Relaxed structures: Fe2SbAsS2

Films of Fe2SbAsS2 with (010) faces were cut to different thicknesses. Each has the bulk's composition, and bare surfaces. Indices refer to the conventional cell of the ordered crystal (P-1). The in-plane lattice was held at the bulk's, and all atoms relaxed.

The (010) surface of Fe2SbAsS2 (P-1), 5.4 Å film, relaxed in PBEsol (GPAW) (doubtful):
12
Lattice="5.7327 0.0013 0 -0.1329 5.8366 0 0 0 16.9629" pbc="T T F"
Sb 4.159 3.564 6.473
S 5.329 0.583 7.022
S 2.414 1.826 7.305
As 1.152 4.704 7.46
Fe 3.206 5.673 7.545
Fe 0.367 2.507 7.772
Fe 5.295 4.694 9.191
Fe 2.456 1.528 9.418
As 4.51 2.496 9.503
S 3.248 5.374 9.658
S 0.466 0.781 9.941
Sb 1.503 3.637 10.49

The (010) surface of Fe2SbAsS2 (P-1), 10.8 Å film, relaxed in PBEsol (GPAW) (doubtful):
24
Lattice="5.7327 0.0013 0 -0.1329 5.8366 0 0 0 22.3432" pbc="T T F"
Sb 3.651 3.618 6.541
S 5.01 0.567 6.834
Fe 0.028 2.528 7.122
Fe 2.892 5.741 7.45
S 2.054 1.848 7.468
As 0.723 4.744 7.678
As 4.939 2.484 9.229
S 3.609 5.302 9.396
Fe 2.831 1.429 9.51
Fe 5.586 4.647 10.061
S 0.814 0.821 10.224
Sb 2.068 3.629 10.45
Sb 3.692 1.334 11.893
S 4.946 4.142 12.119
Fe 0.174 0.316 12.283
Fe 2.929 3.535 12.833
S 2.018 5.498 12.947
As 0.821 2.479 13.114
As 5.037 0.22 14.665
S 3.706 3.116 14.875
Fe 2.735 5.059 14.893
Fe 0 2.435 15.221
S 0.75 4.396 15.509
Sb 2.109 1.346 15.802

The (010) surface of Fe2SbAsS2 (P-1), 16.1 Å film, relaxed in PBEsol (GPAW) (doubtful):
36
Lattice="5.7327 0.0013 0 -0.1329 5.8366 0 0 0 27.7234" pbc="T T F"
Sb 3.653 3.611 6.536
S 5.011 0.56 6.829
Fe 0.029 2.521 7.114
Fe 2.893 5.734 7.444
S 2.054 1.84 7.456
As 0.725 4.738 7.674
As 4.939 2.482 9.219
S 3.606 5.296 9.394
Fe 2.833 1.427 9.499
Fe 5.587 4.644 10.059
S 0.816 0.819 10.216
Sb 2.059 3.62 10.446
Sb 3.69 1.335 11.878
S 4.943 4.141 12.115
Fe 0.177 0.315 12.284
Fe 2.923 3.536 12.813
S 2.025 5.507 12.941
As 0.79 2.501 13.179
As 5.068 0.226 14.545
S 3.7 3.056 14.783
Fe 2.802 5.027 14.91
Fe -0.052 2.411 15.44
S 0.782 4.423 15.609
Sb 2.168 1.392 15.846
Sb 3.666 4.943 17.277
S 5.042 1.907 17.507
Fe 0.138 3.92 17.665
Fe 3.025 1.3 18.225
S 2.119 3.267 18.33
As 0.918 0.245 18.504
As 5 3.826 20.049
S 3.804 0.887 20.267
Fe 2.831 2.829 20.28
Fe 0.096 0.205 20.61
S 0.847 2.167 20.894
Sb 2.072 4.952 21.188
